Relaxed structures: TaV2

In TaV2, a fraction x of the V atoms was replaced by Nb. Every composition used one cell of 6 atoms with 4 of these sites, and the atoms and the lattice relaxed.

TaV2 (Fd-3m), relaxed in r2SCAN-L (VASP):
{"group": "Fd-3m", "origin": 2, "cell": {"a": 7.121}, "sites": [["Ta", "8a", 0.125, 0.125, 0.125], ["V", "16d", 0, 0, 0.5]]}

Ta2NbV3 (R-3m), relaxed in r2SCAN-L (VASP):
{"group": "R-3m", "cell": {"a": 5.132, "c": 12.564}, "sites": [["Nb", "3a", 0, 0, 0], ["Ta", "6c", 0, 0, 0.3761], ["V", "9d", 0, 0.5, 0.5]]}

Ta2NbV3 (R-3m), relaxed in HSE06 (our DFT code):
{"group": "R-3m", "cell": {"a": 5.116, "c": 12.419}, "sites": [["Nb", "3a", 0, 0, 0], ["Ta", "6c", 0, 0, 0.376], ["V", "9d", 0, 0.5, 0.5]]}

TaNbV (Imma), relaxed in r2SCAN (our DFT code):
{"group": "Imma", "cell": {"a": 5.18, "b": 5.287, "c": 7.32}, "sites": [["Nb", "4a", 0, 0, 0], ["Ta", "4e", 0, 0.25, 0.6228], ["V", "4c", 0.25, 0.25, 0.25]]}

TaNbV (Imma), relaxed in PBEsol (our DFT code):
{"group": "Imma", "cell": {"a": 5.135, "b": 5.258, "c": 7.269}, "sites": [["Nb", "4a", 0, 0, 0], ["Ta", "4e", 0, 0.25, 0.6229], ["V", "4c", 0.25, 0.25, 0.25]]}

TaNbV (Imma), relaxed in LDA (GPAW):
{"group": "Imma", "cell": {"a": 5.09, "b": 5.212, "c": 7.208}, "sites": [["Nb", "4a", 0, 0, 0], ["Ta", "4e", 0, 0.25, 0.6229], ["V", "4c", 0.25, 0.25, 0.25]]}

TaNbV (Imma), relaxed in r2SCAN-L (VASP):
{"group": "Imma", "cell": {"a": 5.186, "b": 5.306, "c": 7.339}, "sites": [["Nb", "4a", 0, 0, 0], ["Ta", "4e", 0, 0.25, 0.6229], ["V", "4c", 0.25, 0.25, 0.25]]}

TaNbV (Imma), relaxed in HSE06 (our DFT code):
{"group": "Imma", "cell": {"a": 5.162, "b": 5.278, "c": 7.295}, "sites": [["Nb", "4a", 0, 0, 0], ["Ta", "4e", 0, 0.25, 0.6228], ["V", "4c", 0.25, 0.25, 0.25]]}

Ta2Nb3V (R-3m), relaxed in PBEsol (our DFT code):
{"group": "R-3m", "cell": {"a": 5.315, "c": 12.676}, "sites": [["Nb", "9d", 0, 0.5, 0.5], ["Ta", "6c", 0, 0, 0.3746], ["V", "3a", 0, 0, 0]]}

Ta2Nb3V (R-3m), relaxed in r2SCAN-L (VASP):
{"group": "R-3m", "cell": {"a": 5.366, "c": 12.792}, "sites": [["Nb", "9d", 0, 0.5, 0.5], ["Ta", "6c", 0, 0, 0.3746], ["V", "3a", 0, 0, 0]]}

Ta2Nb3V (R-3m), relaxed in HSE06 (our DFT code):
{"group": "R-3m", "cell": {"a": 5.361, "c": 12.636}, "sites": [["Nb", "9d", 0, 0.5, 0.5], ["Ta", "6c", 0, 0, 0.3747], ["V", "3a", 0, 0, 0]]}

TaNb2 (Fd-3m), relaxed in LDA (GPAW):
{"group": "Fd-3m", "origin": 2, "cell": {"a": 7.507}, "sites": [["Nb", "16d", 0, 0, 0.5], ["Ta", "8a", 0.125, 0.125, 0.125]]}

TaNb2 (Fd-3m), relaxed in r2SCAN-L (VASP):
{"group": "Fd-3m", "origin": 2, "cell": {"a": 7.644}, "sites": [["Nb", "16d", 0, 0, 0.5], ["Ta", "8a", 0.125, 0.125, 0.125]]}

TaNb2 (Fd-3m), relaxed in HSE06 (our DFT code):
{"group": "Fd-3m", "origin": 2, "cell": {"a": 7.609}, "sites": [["Nb", "16d", 0, 0, 0.5], ["Ta", "8a", 0.125, 0.125, 0.125]]}
